Relaxed structures: AgCl

The amount of Cd in strained AgCl was varied, by putting it in place of one Ag atom in cells of 32, 16 and 8 atoms. In each cell the atoms and the lattice normal to the strained plane relaxed.

Cd substituting for Ag in AgCl (R-3m), under +2.4% of biaxial strain in the (111) plane, 6.25% Cd, relaxed in PBEsol (VASP):
32
Lattice="0.0001 -0.0003 -9.1583 7.8847 -4.5522 3.0525 0 -9.1046 -3.053" pbc="T T T"
Cl 1.935 -8.014 -10.701
Ag 0.014 -6.796 -9.111
Ag 1.96 -3.427 -9.136
Cl 2.034 -5.706 -7.669
Cl 5.972 -12.525 -7.65
Cl 3.962 -9.167 -7.612
Ag 2.006 -7.962 -6.167
Ag 3.944 -11.381 -6.112
Ag 5.895 -7.963 -6.146
Ag 3.937 -4.537 -6.083
Ag 1.99 -1.169 -6.059
Cl 5.956 -10.195 -4.558
Cl 0.022 -6.881 -4.577
Cl 3.942 -6.83 -4.585
Cl 7.859 -6.776 -4.597
Cl 1.931 -3.465 -4.614
Cl 0.001 -0.003 -4.587
Ag 5.895 -12.488 -3.113
Ag 3.947 -9.121 -3.089
Ag 7.883 -9.102 -3.06
Ag 1.989 -5.694 -3.027
Ag 5.879 -5.695 -3.006
Cl 3.927 -4.491 -1.561
Cl 5.853 -7.956 -1.504
Cl 0.002 -4.55 -1.533
Cl 1.913 -1.13 -1.525
Ag 7.871 -6.86 -0.061
Ag 5.925 -10.231 -0.036
Ag 3.943 -6.828 -0.009
Cd 0 0 -0.008
Cl 5.946 -5.642 1.529
Cl 3.939 -2.276 1.519

Cd substituting for Ag in AgCl (R-3m), under +2.4% of biaxial strain in the (111) plane, 12.5% Cd, relaxed in PBEsol (VASP):
{"group": "R-3m", "cell": {"a": 7.885, "c": 18.536}, "sites": [["Ag", "3b", 0, 0, 0.5], ["Ag", "9d", 0, 0.5, 0.5], ["Ag", "9e", 0, 0.5, 0], ["Cd", "3a", 0, 0, 0], ["Cl", "6c", 0, 0, 0.2495], ["Cl", "18h", 0.0068, 0.5034, 0.2485]]}

Cd substituting for Ag in AgCl (R-3m), under +2.4% of biaxial strain in the (111) plane, 25% Cd, relaxed in PBEsol (VASP):
{"group": "R-3m", "cell": {"a": 7.885, "c": 9.522}, "sites": [["Ag", "9e", 0, 0.5, 0], ["Cd", "3a", 0, 0, 0], ["Cl", "3b", 0, 0, 0.5], ["Cl", "9d", 0, 0.5, 0.5]]}
